BaSrZn2 (R3m)

The starting structure is a calculated one from the Alexandria database (agm003191606).

Method
The geometry is from r2SCAN (our DFT code, 500 eV cutoff) under symmetry constraints. Values from the hybrid HSE06 (our DFT code), PBEsol (our DFT code) and the machine-learned potential MACE-MPA-0 follow a separate relaxation.

Computing times, on virtual CPUs of a shared AMD EPYC server
Method | k-points | One run
r2SCAN (our DFT code) | 10×10×10 | 88 s on 1 CPU
PBEsol (our DFT code) | 10×10×10 | 51 s on 1 CPU
r2SCAN+SOC (our DFT code) | 10×10×10 | 1.8 min on 2 CPUs
HSEsol (our DFT code) | 8×8×8 | 52 s on 6 CPUs
HSE06 (our DFT code) | 8×8×8 | 48 s on 8 CPUs
MACE-MPA-0 | n/a | under 1 s on 1 CPU
One run is the wall time to compute the 4-atom cell from scratch, at fixed geometry with those k-points, plus any analysis of its bands, orbitals and charges, which differs between methods.

The Fermi velocity is from interpolated bands, which at times puts it 10 to 20% too low. HSE06 tends to make a metal's bands too wide and its moments too large, so a GGA is often nearer to measurement. The density of states is a broadened average over interpolated bands, and can be 20% or more from the value at the Fermi level itself.

Structure
Trigonal, R3m (No. 160, hexagonal axes), with a = 4.592 Å, c = 24.410 Å
Zn 3a (0, 0, 0.4240), 3a (0, 0, 0.7571)
Sr 3a (0, 0, 0.1704)
Ba 3a (0, 0, 0.0016)

Properties
Property | r2SCAN | HSE06 | PBEsol | MACE-MPA-0
Formation energy (eV/atom) | −0.197 | −0.167 | −0.164 | −0.187
Volume per atom (Å³) | 37.15 | 38.34 | 35.02 | 37.44
Bulk modulus (GPa) | 16 | n/a | 17 | 15
Density of states at E_F (states/eV per atom) | 0.89 | 0.76 | 0.87 | n/a
Shear modulus (GPa) | 6 | n/a | 8 | 9
Debye temperature from elasticity (K) | 126 | n/a | 138 | 146
Highest phonon at Γ (cm⁻¹) | n/a | n/a | 159 | 124
Mean Fermi velocity (10⁵ m/s) | 2.9 | 3.5 | 2.7 | n/a

It has no band gap in r2SCAN. It has none in HSEsol or HSE06 either.

Stability
At 0 K, PBEsol finds no imaginary vibration at the zone centre, though local-orbital WC in the program SIESTA finds almost no stiffness against one strain.